Pb4Sn2Te3Se3 (C2/m)

Pb4Sn2Te3Se3 was built from Pb2SnSe3 (C2/m; itself made from PbSe by substitution) by replacing 50% of the Se by Te in an ordered pattern.

How was it computed?
VASP relaxed the cell in HSE06, with PBE PAW potentials (Se, Sn_d, Te_GW, Pb_d), a 450 eV cutoff, Gaussian smearing of 0.02 eV, 25% exact exchange screened at 0.2 1/Å, and energies, forces and stresses corrected to twice the k-points along each axis by r2SCAN's change. A copy was also relaxed with r2SCAN (VASP).

Computing times, on virtual CPUs of a shared Intel Xeon server
Method | k-points | One run
HSE06 (VASP) | 3×2×3 | 12 min on 16 CPUs
r2SCAN (VASP) | 6×4×6 | 4.2 min on 8 CPUs
OFR2 (VASP) | 6×4×6 | 3.2 min on 6 CPUs
mBJ (VASP) | 6×4×6 | 55 min on 1 CPU
HSE12 (VASP) | 3×2×3 | 6.3 min on 16 CPUs
One run is the wall time to compute the 12-atom cell from scratch, at fixed geometry with those k-points, plus any analysis of its bands, orbitals and charges, which differs between methods. Semilocal runs correct the energies, forces and stresses of HSE06 (VASP) for a coarse k-mesh, and a single run's time leaves them out.

Spin-orbit coupling is left out of the properties listed below, though the crystal holds Pb and Te. The HSE06 k-mesh is coarse, which can put its gap about 0.1 eV off.

Where are the atoms?
The crystal is monoclinic (C2/m). Its primitive cell in POSCAR format:
Pb4Sn2Te3Se3
1.0
0 4.4524 0
-2.5544 0 7.2422
11.567 -2.2262 0.0255
Te Se Sn Pb
3 3 2 4
Direct
0.1724 0.8302 0.3448
0.8276 0.1698 0.6552
0 0 0
0.658 0.3339 0.3161
0.342 0.6661 0.6839
0.5 0.5 0
0.0803 0.4189 0.1606
0.9197 0.5811 0.8394
0.5851 0.9125 0.1702
0.7574 0.732 0.5147
0.2426 0.268 0.4853
0.4149 0.0875 0.8298

What does the calculation predict?
Method | Band gap (eV) | Formation energy (eV/atom) | Volume per atom (Å³)
HSE06 | 0.46 | −0.446 | 31.11
r2SCAN | 0.36 | −0.483 | 31.32

In HSE06 the valence edge is mainly Te p, Sn s and Se p. PBEsol in the program VASP disagrees on the band gap, giving 0.00 eV.

What is known of its stability?
At 0 K, the machine-learned potential PET-OMAD-S finds it unstable, with imaginary vibration at the zone centre (down to 28i cm⁻¹). Its HSE06 energy of mixing from Pb2SnSe3 and Pb2SnTe3 in the C2/m structure is +24 meV/atom.